Tetragonal Hf5Sb4 from first principles

This crystal was derived from Hf5Bi4 (I4/m) by replacing Bi by Sb.

Method
We optimised the atoms and lattice with plane-wave r2SCAN in our DFT code, keeping the symmetry. We then ran the hybrid HSE06 (our DFT code) on the result. For comparison we relaxed it with PBEsol (our DFT code) and the machine-learned potential PET-OMAD-S.

Computing times, on virtual CPUs of a shared AMD EPYC server
Method | k-points | One run
r2SCAN (our DFT code) | 8×8×8 | 84 s on 2 CPUs
r2SCAN (VASP) | 8×8×8 | not given
PBEsol (our DFT code) | 8×8×8 | 98 s on 1 CPU
SCAN (VASP) | 8×8×8 | not given
HSE06 (our DFT code) | 8×8×8 | 70 s on 16 CPUs
HSE12s (our DFT code) | 8×8×8 | 79 s on 16 CPUs
PET-OMAD-S | n/a | under 1 s on 1 CPU
One run is the wall time to compute the 9-atom cell from scratch, at fixed geometry with those k-points, plus any analysis of its bands, orbitals and charges, which differs between methods.

HSE06 tends to make a metal's bands too wide and its moments too large, so a GGA is often nearer to measurement. The density of states is a broadened average over interpolated bands, and can be 20% or more from the value at the Fermi level itself.

Structure
The crystal is tetragonal (I4/m). Its primitive cell in POSCAR format:
Hf5Sb4
1.0
0 0 3.7897
-5.4766 5.4766 1.8948
-5.4766 -5.4766 -1.8948
Hf Sb
5 4
Direct
0 0 0
0.6209 0.073 0.3147
0.3791 0.927 0.6853
0.6938 0.6853 0.073
0.3062 0.3147 0.927
0.7234 0.2142 0.6609
0.2766 0.7858 0.3391
0.9376 0.3391 0.2142
0.0624 0.6609 0.7858

Properties
Formation energy (eV/atom): r2SCAN gives −0.492, PBEsol gives −0.454, PET-OMAD-S gives −0.487
Volume per atom (Å³): r2SCAN gives 25.26, PBEsol gives 24.00, PET-OMAD-S gives 23.97
Bulk modulus (GPa): PET-OMAD-S gives 56
Density of states at E_F (states/eV per atom): r2SCAN gives 0.84, HSE06 gives 0.68, PBEsol gives 0.93

It has no band gap in r2SCAN, and the states at the Fermi level are mainly Hf d. It has none in HSE06 or HSE12s either.

Stability
At 0 K, PET-OMAD-S finds no imaginary vibration in a supercell of 18 atoms.